Au4GaSnSb2 (I4/mmm)

The starting structure is a calculated one from the Alexandria database (agm004850721).

Our DFT code relaxed the cell in r2SCAN, with our DFT code's soft PAW datasets, plane waves to 500 eV, Gaussian smearing of 0.1 eV. A copy was also relaxed with PBEsol (our DFT code) and the machine-learned potential PET-MAD-S 1.6.

Computing times, on virtual CPUs of a shared Intel Xeon server
Method | k-points | One run
r2SCAN (our DFT code) | 8×8×8 | 2.4 min on 1 CPU
r2SCAN (VASP) | 8×8×8 | not given
PBEsol (our DFT code) | 8×8×8 | 82 s on 1 CPU
r2SCAN (our DFT code, second run) | 8×8×8 | 74 s on 1 CPU
HSE06 (our DFT code) | 8×8×8 | 68 s on 16 CPUs
HISS (our DFT code) | 8×8×8 | 66 s on 16 CPUs
PET-MAD-S 1.6 | n/a | under 1 s on 1 CPU
One run is the wall time to compute the 8-atom cell from scratch, at fixed geometry with those k-points, plus any analysis of its bands, orbitals and charges, which differs between methods.

The density of states is a broadened average over interpolated bands, and can be 20% or more from the value at the Fermi level itself.

data_Au4GaSnSb2
_symmetry_space_group_name_H-M 'I4/mmm'
_symmetry_Int_Tables_number 139
_cell_length_a 5.635
_cell_length_b 5.635
_cell_length_c 11.235
_cell_angle_alpha 90
_cell_angle_beta 90
_cell_angle_gamma 90
loop_
_atom_site_label
_atom_site_fract_x
_atom_site_fract_y
_atom_site_fract_z
Ga1 0 0 0
Sn1 0 0 0.5
Sb1 0 0.5 0.25
Au1 0 0.5 0
Au2 0 0 0.2369

At 0 K, PBEsol finds a vibration that is very soft or unstable.

Property | Method and value
Formation energy (eV/atom) | r2SCAN gives −0.051, PBEsol gives −0.080, PET-MAD-S 1.6 gives 0.005
Volume per atom (Å³) | r2SCAN gives 22.30, PBEsol gives 21.76, PET-MAD-S 1.6 gives 22.38
Bulk modulus (GPa) | PBEsol gives 90
Density of states at E_F (states/eV per atom) | r2SCAN gives 0.47, PBEsol gives 0.48
Highest phonon at Γ (cm⁻¹) | PBEsol gives 154, PET-MAD-S 1.6 gives 158

It has no band gap in r2SCAN. It has none in HSE06 or HISS either. With 10×10×10 k-points in place of 8×8×8, r2SCAN gives a density of states at E_F of 0.40 states/eV per atom.